Relaxed structures: Cd2SbBr

Hydrostatic pressure was applied to Cd2SbBr. The atoms and the lattice relaxed at each pressure.

Cd2SbBr (P3m1), unstable to distortion according to a learned potential, relaxed in PBE+D3(BJ) (VASP):
{"group": "P3m1", "cell": {"a": 4.826, "c": 17.935}, "sites": [["Br", "1b", "1/3", "2/3", 0.1154], ["Br", "1b", "1/3", "2/3", 0.6722], ["Br", "1c", "2/3", "1/3", 0.99], ["Cd", "1a", 0, 0, 0.3277], ["Cd", "1a", 0, 0, 0.6583], ["Cd", "1b", "1/3", "2/3", 0.4823], ["Cd", "1b", "1/3", "2/3", 0.919], ["Cd", "1c", "2/3", "1/3", 0.1528], ["Cd", "1c", "2/3", "1/3", 0.7954], ["Sb", "1a", 0, 0, 0.5009], ["Sb", "1a", 0, 0, 0.8297], ["Sb", "1c", "2/3", "1/3", 0.3063]]}

Cd2SbBr (P3m1), at 2 GPa, relaxed in PBE+D3(BJ) (VASP):
{"group": "P3m1", "cell": {"a": 4.759, "c": 17.478}, "sites": [["Br", "1b", "1/3", "2/3", 0.1157], ["Br", "1b", "1/3", "2/3", 0.6699], ["Br", "1c", "2/3", "1/3", 0.9909], ["Cd", "1a", 0, 0, 0.3267], ["Cd", "1a", 0, 0, 0.6619], ["Cd", "1b", "1/3", "2/3", 0.4764], ["Cd", "1b", "1/3", "2/3", 0.9202], ["Cd", "1c", "2/3", "1/3", 0.1534], ["Cd", "1c", "2/3", "1/3", 0.7898], ["Sb", "1a", 0, 0, 0.5019], ["Sb", "1a", 0, 0, 0.8343], ["Sb", "1c", "2/3", "1/3", 0.309]]}

Cd2SbBr (P3m1), at 4 GPa, relaxed in PBE+D3(BJ) (VASP):
{"group": "P3m1", "cell": {"a": 4.707, "c": 17.098}, "sites": [["Br", "1b", "1/3", "2/3", 0.1165], ["Br", "1b", "1/3", "2/3", 0.6669], ["Br", "1c", "2/3", "1/3", 0.9918], ["Cd", "1a", 0, 0, 0.3236], ["Cd", "1a", 0, 0, 0.6649], ["Cd", "1b", "1/3", "2/3", 0.4715], ["Cd", "1b", "1/3", "2/3", 0.9212], ["Cd", "1c", "2/3", "1/3", 0.1547], ["Cd", "1c", "2/3", "1/3", 0.7863], ["Sb", "1a", 0, 0, 0.5024], ["Sb", "1a", 0, 0, 0.8377], ["Sb", "1c", "2/3", "1/3", 0.3124]]}

Cd2SbBr (P3m1), at 8 GPa, relaxed in PBE+D3(BJ) (VASP):
{"group": "P3m1", "cell": {"a": 4.576, "c": 16.435}, "sites": [["Br", "1b", "1/3", "2/3", 0.1223], ["Br", "1b", "1/3", "2/3", 0.6545], ["Br", "1c", "2/3", "1/3", 0.0005], ["Cd", "1a", 0, 0, 0.2826], ["Cd", "1a", 0, 0, 0.6723], ["Cd", "1b", "1/3", "2/3", 0.4543], ["Cd", "1b", "1/3", "2/3", 0.9247], ["Cd", "1c", "2/3", "1/3", 0.1709], ["Cd", "1c", "2/3", "1/3", 0.7808], ["Sb", "1a", 0, 0, 0.5029], ["Sb", "1a", 0, 0, 0.8456], ["Sb", "1c", "2/3", "1/3", 0.3387]]}
